Relaxed structures: Sn4S6SeTe

One point defect at a time was put into Sn4S6SeTe: S vacancy (site 5 of 6); Se-on-Sn antisite (site 4 of 4). The perfect cell has 36 atoms. Its lattice was held, and the atoms relaxed.

Sn4S6SeTe (P3m1), relaxed in r2SCAN+D3(BJ):
{"group": "P3m1", "cell": {"a": 3.729, "c": 24.341}, "sites": [["S", "1a", 0, 0, 0.5054], ["S", "1a", 0, 0, 0.9963], ["S", "1b", "1/3", "2/3", 0.1147], ["S", "1b", "1/3", "2/3", 0.6236], ["S", "1c", "2/3", "1/3", 0.3832], ["S", "1c", "2/3", "1/3", 0.8743], ["Se", "1a", 0, 0, 0.7493], ["Sn", "1b", "1/3", "2/3", 0.3239], ["Sn", "1b", "1/3", "2/3", 0.8149], ["Sn", "1c", "2/3", "1/3", 0.0551], ["Sn", "1c", "2/3", "1/3", 0.5645], ["Te", "1a", 0, 0, 0.2449]]}

Sn4S6SeTe (P3m1), relaxed in rVV10:
{"group": "P3m1", "cell": {"a": 3.811, "c": 23.941}, "sites": [["S", "1a", 0, 0, 0.0068], ["S", "1a", 0, 0, 0.4961], ["S", "1b", "1/3", "2/3", 0.1236], ["S", "1b", "1/3", "2/3", 0.6136], ["S", "1c", "2/3", "1/3", 0.3731], ["S", "1c", "2/3", "1/3", 0.8834], ["Se", "1a", 0, 0, 0.2538], ["Sn", "1b", "1/3", "2/3", 0.4345], ["Sn", "1b", "1/3", "2/3", 0.9458], ["Sn", "1c", "2/3", "1/3", 0.1852], ["Sn", "1c", "2/3", "1/3", 0.6749], ["Te", "1a", 0, 0, 0.7593]]}

A neutral S vacancy (site 5 of 6) in Sn4S6SeTe (P3m1), 36-atom cell, relaxed in r2SCAN+D3(BJ):
35
Lattice="5.5934 -3.2294 0 0 -6.4587 0 0 0 -24.3411" pbc="T T T"
Sn 1.812 -5.409 -23.025
Sn 5.541 -5.409 -23.025
Sn 3.677 -2.18 -23.026
S 5.544 -7.561 -21.575
S 3.681 -4.331 -21.575
S 1.816 -1.101 -21.575
Te 0.075 -6.417 -18.402
Te 3.807 -6.422 -18.402
Te 1.935 -3.194 -18.413
Sn 1.947 -7.497 -16.484
Sn 0.082 -4.264 -16.474
Sn 3.808 -4.262 -16.484
S 3.802 -8.576 -15.038
S 1.956 -5.332 -15.038
S 0.094 -2.107 -15.038
S 4.009 -6.44 -12.142
S 0.163 -6.239 -12.142
S 2.063 -3.123 -11.681
Sn 2.176 -5.501 -10.826
Sn 0.061 -1.836 -10.826
Sn 3.921 -8.509 -10.024
S 1.597 -7.25 -9.118
S 3.85 -4.693 -9.119
Se 3.592 -6.552 -6.119
Se 1.703 -3.313 -6.143
Se 5.436 -3.287 -6.12
Sn 5.445 -7.611 -4.505
Sn 3.581 -4.376 -4.538
Sn 1.721 -1.154 -4.538
S 1.734 -5.455 -3.086
S 5.457 -5.445 -3.086
S 3.573 -2.234 -3.076
S 3.675 -6.487 -0.118
S 1.809 -3.258 -0.116
S 5.539 -3.257 -0.118

A neutral S vacancy (site 5 of 6) in Sn4S6SeTe (P3m1), 36-atom cell, relaxed in rVV10:
35
Lattice="5.7168 -3.3006 0 0 -6.6011 0 0 0 -23.9406" pbc="T T T"
Sn 1.846 -5.547 -22.662
Sn 5.657 -5.547 -22.662
Sn 3.753 -2.245 -22.663
S 5.662 -7.744 -21.173
S 3.76 -4.442 -21.172
S 1.854 -1.14 -21.172
Te 3.9 -6.553 -18.198
Te 0.082 -6.541 -18.198
Te 1.974 -3.257 -18.214
Sn 2 -7.646 -16.191
Sn 0.091 -4.342 -16.163
Sn 3.901 -4.337 -16.19
S 3.882 -8.753 -14.71
S 2.02 -5.431 -14.716
S 0.113 -2.126 -14.716
S 4.106 -6.546 -11.968
S 0.173 -6.335 -11.967
S 2.115 -3.154 -11.532
Sn 2.234 -5.575 -10.64
Sn 0.077 -1.841 -10.639
Sn 3.998 -8.668 -9.81
S 1.64 -7.373 -8.898
S 3.94 -4.759 -8.896
Se 3.673 -6.739 -6.081
Se 1.719 -3.425 -6.118
Se 5.542 -3.379 -6.079
Sn 3.651 -4.501 -4.468
Sn 1.753 -1.216 -4.469
Sn 5.556 -7.811 -4.409
S 1.775 -5.606 -2.981
S 5.575 -5.588 -2.98
S 3.636 -2.318 -2.965
S 3.75 -6.65 -0.186
S 1.84 -3.35 -0.181
S 5.654 -3.347 -0.186

A neutral Se-on-Sn antisite (site 4 of 4) in Sn4S6SeTe (P3m1), 36-atom cell, relaxed in r2SCAN+D3(BJ):
{"group": "P31m", "cell": {"a": 6.459, "c": 24.341}, "sites": [["S", "1a", 0, 0, 0.3837], ["S", "1a", 0, 0, 0.8734], ["S", "2b", "1/3", "2/3", 0.384], ["S", "2b", "1/3", "2/3", 0.8735], ["S", "3c", 0, 0.3302, 0.506], ["S", "3c", 0, 0.3333, 0.9962], ["S", "3c", 0, 0.6667, 0.1146], ["S", "3c", 0, 0.6684, 0.6234], ["Se", "1a", 0, 0, 0.5647], ["Se", "3c", 0, 0.3336, 0.7485], ["Sn", "1a", 0, 0, 0.055], ["Sn", "2b", "1/3", "2/3", 0.055], ["Sn", "2b", "1/3", "2/3", 0.5647], ["Sn", "3c", 0, 0.6665, 0.8141], ["Sn", "3c", 0, 0.6667, 0.3246], ["Te", "3c", 0, 0.3334, 0.2455]]}

A neutral Se-on-Sn antisite (site 4 of 4) in Sn4S6SeTe (P3m1), 36-atom cell, relaxed in rVV10:
{"group": "P31m", "cell": {"a": 6.601, "c": 23.941}, "sites": [["S", "1a", 0, 0, 0.1245], ["S", "1a", 0, 0, 0.6131], ["S", "2b", "1/3", "2/3", 0.1243], ["S", "2b", "1/3", "2/3", 0.6127], ["S", "3c", 0, 0.3307, 0.4954], ["S", "3c", 0, 0.3332, 0.007], ["S", "3c", 0, 0.6667, 0.8836], ["S", "3c", 0, 0.6683, 0.3732], ["Se", "1a", 0, 0, 0.434], ["Se", "3c", 0, 0.3338, 0.2546], ["Sn", "1a", 0, 0, 0.9459], ["Sn", "2b", "1/3", "2/3", 0.4344], ["Sn", "2b", "1/3", "2/3", 0.9459], ["Sn", "3c", 0, 0.6664, 0.186], ["Sn", "3c", 0, 0.6668, 0.6743], ["Te", "3c", 0, 0.3334, 0.7587]]}
